WTi2SiO8 (Pm)

WTi2SiO8 was built from SnGe2SiO8 (Pm; itself made from SiO2 by substitution) by replacing Ge by Hf, then replacing Sn by Ti, then replacing Ti by W, then replacing Hf by Ti.

How was it computed?
r2SCAN: meta-GGA DFT (VASP), gave the structure
PET-OMat-S: machine-learned potential, relaxed for itself

Computing times, on virtual CPUs of a shared Intel Xeon server
Method | k-points | One run
r2SCAN (VASP) | 6×10×3 | not given
r2SCAN (GPAW) | 6×10×3 | 5.3 min on 8 CPUs
SCAN (GPAW) | 6×10×3 | 4.9 min on 8 CPUs
PET-OMat-S | n/a | under 1 s on 1 CPU
One run is the wall time to compute the 12-atom cell from scratch, at fixed geometry with those k-points, plus any analysis of its bands, orbitals and charges, which differs between methods.

The density of states is a broadened average over interpolated bands, and can be 20% or more from the value at the Fermi level itself.

What does the calculation predict?
Property | r2SCAN | PET-OMat-S
Formation energy (eV/atom) | −2.856 | n/a
Volume per atom (Å³) | 9.97 | 10.41
Density of states within 0.4 eV of E_F (states/eV per atom) | 0.33 | n/a

It has no band gap in r2SCAN, and the states at the Fermi level are mainly Ti d and W d.

What is known of its stability?
At 0 K, PET-OMat-S finds it unstable against strain.

Where are the atoms?
data_WTi2SiO8
_symmetry_space_group_name_H-M 'Pm'
_symmetry_Int_Tables_number 6
_cell_length_a 4.588
_cell_length_b 2.83
_cell_length_c 9.216
_cell_angle_alpha 90
_cell_angle_beta 90.53
_cell_angle_gamma 90
loop_
_atom_site_label
_atom_site_fract_x
_atom_site_fract_y
_atom_site_fract_z
O1 0.7422 0 0.631
O2 0.1941 0.5 0.587
O3 0.2787 0 0.8495
O4 0.7803 0.5 0.8986
O5 0.6854 0 0.1611
O6 0.1882 0.5 0.1033
O7 0.2884 0 0.3642
O8 0.8298 0.5 0.4083
Si1 0.0074 0 0.4919
Ti1 0.9999 0 0.0055
Ti2 0.5021 0.5 0.2618
W1 0.5036 0.5 0.7377